IrNiSb (P4/nmm)

IrNiSb was modelled from RhNiSb (P4/nmm) by replacing Rh by Ir.

Method
r2SCAN: meta-GGA DFT (our DFT code), gave the structure
HSE06: hybrid DFT (our DFT code), relaxed for itself

Computing times, on virtual CPUs of a shared Intel Xeon server
Method | k-points | One run
r2SCAN (our DFT code) | 9×9×5 | 1.8 min on 1 CPU
r2SCAN+rVV10 (our DFT code) | 9×9×5 | 77 s on 1 CPU
HSE06 (our DFT code) | 7×7×4 | 2.9 min on 2 CPUs
HSEsol (our DFT code) | 7×7×4 | 2.7 min on 2 CPUs
PBEsol+DMFT (w2dynamics) | 12×12×8 | not given
One run is the wall time to compute the 6-atom cell from scratch, at fixed geometry with those k-points, plus any analysis of its bands, orbitals and charges, which differs between methods. DMFT's k-points and times are for primitive cells, which can have fewer atoms, and one run covers its bands and all the iterations of its loop.

A machine-learned potential finds that this structure, once disturbed, distorts and gains at least 70 meV per atom. The properties listed below are for a state with no moment on Ni. The plasma energy is the unscreened one, from the bands' slopes on the Fermi surface, which was sampled on a fine grid of its own, and not on the k-mesh. It is not the plasmon's energy, which is shifted by transitions between bands. Among metals that have been measured, Drude fits to optical data mostly come within 10% of such values for simple and noble metals. They are up to about 40% lower for transition metals and their compounds, and lower still for strongly correlated ones. The mean over directions is a root mean square. Spin-orbit coupling can matter with Ir: in tests on metals with 5d elements, it lowered the plasma energy by 5% typically and 17% at most. The product ρλ of resistivity and mean free path follows from the Fermi surface alone, which was sampled on a fine grid of its own, and not on the k-mesh. It assumes one mean free path λ for all electrons, and gives neither ρ nor λ by itself. The smaller it is, the less resistivity a thin film's or wire's surfaces add. As a guide to real films it is rough: among metals that have been measured, fits to resistivity against thickness match it for some, and are larger for most, at times tenfold. The mean over directions is a harmonic one. Spin-orbit coupling can matter with Ir: in tests on W and Pt, it raised ρλ by 10 to 25%. HSE06 tends to make a metal's bands too wide and its moments too large, so a GGA is often nearer to measurement.

Structure
The crystal is tetragonal (P4/nmm). Its primitive cell in POSCAR format:
IrNiSb
1.0
3.7993 0 0
0 3.7993 0
0 0 6.4237
Ni Ir Sb
2 2 2
Direct
0 0 0
0.5 0.5 0
0.5 0 0.3451
0 0.5 0.6549
0.5 0 0.7427
0 0.5 0.2573

Stability
At 0 K, PBEsol in our DFT code finds it unstable against strain. In r2SCAN it is unstable against its elements.

Properties
Method | Formation energy (eV/atom) | Volume per atom (Å³) | Drude plasma energy (mean over directions), in eV | Resistivity times mean free path, ρλ (mean over directions), in 10⁻¹⁶ Ω m²
r2SCAN | 0.037 | 15.45 | 3.19 | 34.1
HSE06 | −0.119 | 15.20 | n/a | n/a

It has no band gap in r2SCAN, and the states at the Fermi level are mainly Ni d and Ir d. It has none in HSE06 or HSEsol either. VdW-DF2 in the program VASP disagrees on the volume per atom, giving 17.50 Å³. Dynamical mean-field theory (PBEsol+DMFT in w2dynamics; U = 8.5 eV and J = 0.93 eV on Ni d; a static U of 2 eV on Sb p) describes the paramagnet at 600 K. Such results depend on U and J, and some true Mott insulators stay metals. The paramagnet is a Fermi liquid. It has a mass enhancement of 1.1 and no large unscreened d moment.